Relaxed structures: BaCd3O4

In BaCd3O4, every O atom was replaced by S, Se or Te. Each began in the structure of BaCd3O4, and the atoms and the lattice relaxed within its symmetry.

BaCd3Se4 (Pm-3m), unstable to distortion according to a learned potential, relaxed in PBE (VASP):
{"group": "Pm-3m", "cell": {"a": 6.071}, "sites": [["Ba", "1b", 0.5, 0.5, 0.5], ["Cd", "3d", 0, 0, 0.5], ["Se", "1a", 0, 0, 0], ["Se", "3c", 0, 0.5, 0.5]]}
